Relaxed structures: CaPtAl2

Films of CaPtAl2 with (11-20) faces were cut to different thicknesses. Each has the bulk's composition, and bare surfaces. Indices refer to the conventional cell of the ordered crystal (R3m). The in-plane lattice was held at the bulk's, and all atoms relaxed.

The (11-20) surface of CaPtAl2 (R3m), 4.3 Å film, relaxed in r2SCAN:
8
Lattice="7.2748 -0.022 0 -2.1054 5.454 0 0 0 15.1532" pbc="T T F"
Ca 2.562 3.036 5.999
Al -0.376 1.471 6.434
Al 2.258 0.02 6.894
Pt 4.669 0.603 7.135
Pt -0.021 3.341 8.019
Al 4.843 2.736 8.26
Al 2.209 4.187 8.719
Ca -0.023 0.32 9.154

The (11-20) surface of CaPtAl2 (R3m), 4.3 Å film, relaxed in PBEsol:
8
Lattice="7.203 0.0268 0 -2.0483 5.3899 0 0 0 15.1532" pbc="T T F"
Ca 2.518 3.047 5.997
Al -0.331 1.423 6.421
Al 2.222 0.066 6.932
Pt 4.648 0.606 7.132
Pt 0.023 3.288 8.022
Al 4.799 2.775 8.221
Al 2.247 4.131 8.732
Ca -0.059 0.339 9.156

The (11-20) surface of CaPtAl2 (R3m), 6.5 Å film, relaxed in r2SCAN:
12
Lattice="7.2748 -0.022 0 -2.1054 5.454 0 0 0 17.3064" pbc="T T F"
Ca 2.798 2.767 6.091
Al -0.856 2.438 6.462
Al 0.449 4.838 6.581
Pt 4.69 0.654 6.715
Ca -0.008 0.161 8.653
Al 4.711 2.223 8.653
Pt -0.082 3.432 8.653
Al 2.24 4.54 8.653
Pt 4.69 0.654 10.592
Al 0.449 4.838 10.725
Al -0.856 2.438 10.844
Ca 2.798 2.767 11.215

The (11-20) surface of CaPtAl2 (R3m), 6.5 Å film, relaxed in PBEsol:
12
Lattice="7.203 0.0268 0 -2.0483 5.3899 0 0 0 17.3064" pbc="T T F"
Ca 2.796 2.776 6.077
Al -0.812 2.392 6.457
Al 0.451 4.832 6.603
Pt 4.659 0.663 6.729
Ca -0.02 0.168 8.653
Al 4.639 2.257 8.653
Pt -0.058 3.39 8.653
Al 2.279 4.458 8.653
Pt 4.659 0.663 10.577
Al 0.451 4.832 10.704
Al -0.812 2.392 10.849
Ca 2.796 2.776 11.229

The (11-20) surface of CaPtAl2 (R3m), 8.6 Å film, relaxed in r2SCAN:
16
Lattice="7.2748 -0.022 0 -2.1054 5.454 0 0 0 19.4595" pbc="T T F"
Ca 2.787 2.792 6.271
Al -0.844 2.473 6.445
Al 0.458 4.813 6.494
Pt 4.691 0.675 6.663
Ca -0.006 0.028 8.455
Al 4.896 2.145 8.696
Pt -0.016 3.399 8.687
Al 2.05 4.842 8.692
Pt 4.674 0.661 10.773
Al -0.535 2.126 10.767
Al 0.206 4.883 10.764
Ca 2.579 2.744 11.004
Pt 0.001 3.413 12.796
Al 5.148 2.075 12.965
Al 1.74 5.189 13.014
Ca 0.202 0.076 13.189

The (11-20) surface of CaPtAl2 (R3m), 8.6 Å film, relaxed in PBEsol:
16
Lattice="7.203 0.0268 0 -2.0483 5.3899 0 0 0 19.4595" pbc="T T F"
Ca 2.774 2.794 6.276
Al -0.807 2.434 6.446
Al 0.465 4.812 6.521
Pt 4.66 0.694 6.684
Ca 7.19 0.058 8.434
Al 4.823 2.184 8.713
Pt 0.014 3.355 8.683
Al 2.104 4.762 8.705
Al 0.198 4.866 10.746
Pt 4.639 0.674 10.777
Al -0.473 2.054 10.754
Ca 2.564 2.739 11.026
Pt 0.034 3.376 12.776
Al 5.09 2.13 12.938
Al 1.77 5.142 13.014
Ca 0.196 0.085 13.183

The (11-20) surface of CaPtAl2 (R3m), 10.8 Å film, relaxed in r2SCAN:
20
Lattice="7.2748 -0.022 0 -2.1054 5.454 0 0 0 21.6127" pbc="T T F"
Ca 2.806 2.827 6.281
Al -0.833 2.468 6.431
Al 0.447 4.836 6.476
Pt 4.688 0.687 6.646
Ca 0.002 0.036 8.515
Al 4.951 2.134 8.683
Pt -0.006 3.401 8.674
Al 2.007 4.908 8.686
Pt 4.7 0.648 10.806
Al -0.588 2.22 10.806
Ca 2.543 2.63 10.806
Al 0.264 4.827 10.806
Al 4.951 2.134 12.93
Pt -0.006 3.401 12.939
Al 2.007 4.908 12.926
Ca 0.002 0.036 13.098
Pt 4.688 0.687 14.967
Al 0.447 4.836 15.136
Al -0.833 2.468 15.181
Ca 2.806 2.827 15.332

The (11-20) surface of CaPtAl2 (R3m), 10.8 Å film, relaxed in PBEsol:
20
Lattice="7.203 0.0268 0 -2.0483 5.3899 0 0 0 21.6127" pbc="T T F"
Ca 2.786 2.828 6.3
Al -0.771 2.414 6.432
Al 0.448 4.836 6.5
Pt 4.66 0.706 6.661
Ca -0.005 0.044 8.525
Al 4.883 2.177 8.691
Pt 0.019 3.362 8.678
Al 2.054 4.838 8.696
Pt 4.665 0.66 10.806
Al -0.557 2.177 10.806
Ca 2.525 2.611 10.806
Al 0.268 4.806 10.806
Al 4.883 2.177 12.921
Pt 0.019 3.362 12.934
Al 2.054 4.838 12.916
Ca -0.005 0.044 13.088
Pt 4.66 0.706 14.951
Al 0.448 4.836 15.112
Al -0.771 2.414 15.181
Ca 2.786 2.828 15.313
